Relaxed structures: Cd2HgS3

The amount of In in Cd2HgS3 was varied, by putting it in place of one Cd atom (site 2 of 2) in cells of 24 and 12 atoms. In each cell the atoms and the lattice relaxed.

In substituting for Cd (site 2 of 2) in Cd2HgS3 (P3m1), 12.5% In, relaxed in r2SCAN (VASP):
{"group": "P3m1", "cell": {"a": 8.391, "c": 10.249}, "sites": [["Cd", "1c", "2/3", "1/3", 0.6695], ["Cd", "3d", 0.1653, 0.3305, 0.6698], ["Cd", "3d", 0.5021, 0.0042, 0.3319], ["Hg", "1b", "1/3", "2/3", 0.9927], ["Hg", "3d", 0.3393, 0.1697, 0.0014], ["In", "1a", 0, 0, 0.3323], ["S", "1a", 0, 0, 0.0888], ["S", "1b", "1/3", "2/3", 0.741], ["S", "1c", "2/3", "1/3", 0.4188], ["S", "3d", 0.0032, 0.5016, 0.0851], ["S", "3d", 0.1643, 0.3285, 0.4156], ["S", "3d", 0.3332, 0.1666, 0.7485]]}

In substituting for Cd (site 2 of 2) in Cd2HgS3 (P3m1), 12.5% In, relaxed in PBEsol (VASP):
{"group": "P3m1", "cell": {"a": 8.319, "c": 10.167}, "sites": [["Cd", "1c", "2/3", "1/3", 0.6692], ["Cd", "3d", 0.1655, 0.331, 0.6696], ["Cd", "3d", 0.5021, 0.0042, 0.3318], ["Hg", "1b", "1/3", "2/3", 0.994], ["Hg", "3d", 0.3387, 0.1693, 0.001], ["In", "1a", 0, 0, 0.3323], ["S", "1a", 0, 0, 0.0868], ["S", "1b", "1/3", "2/3", 0.7427], ["S", "1c", "2/3", "1/3", 0.4188], ["S", "3d", 0.0027, 0.5014, 0.0848], ["S", "3d", 0.1653, 0.3305, 0.4161], ["S", "3d", 0.3332, 0.1666, 0.7488]]}

In substituting for Cd (site 2 of 2) in Cd2HgS3 (P3m1), 25% In, relaxed in r2SCAN (VASP):
12
Lattice="4.2234 0 0 -2.1117 3.6575 0 0 0 20.5132" pbc="T T T"
S 0 2.438 0.86
In 0 2.438 3.406
S 2.112 1.219 4.34
Cd 2.112 1.219 6.97
S 0 0 7.711
Hg 0 0 10.332
S 0 2.438 11.126
Cd 0 2.438 13.689
S 2.112 1.219 14.48
Cd 2.112 1.219 17.041
S 0 0 17.839
Hg 0 0 20.415

In substituting for Cd (site 2 of 2) in Cd2HgS3 (P3m1), 25% In, relaxed in PBEsol (VASP):
12
Lattice="4.1827 0 0 -2.0914 3.6223 0 0 0 20.3761" pbc="T T T"
S 0 2.415 0.827
In 0 2.415 3.37
S 2.091 1.207 4.318
Cd 2.091 1.207 6.92
S 0 0 7.671
Hg 0 0 10.261
S 0 2.415 11.061
Cd 0 2.415 13.599
S 2.091 1.207 14.392
Cd 2.091 1.207 16.926
S 0 0 17.729
Hg 0 0 20.277
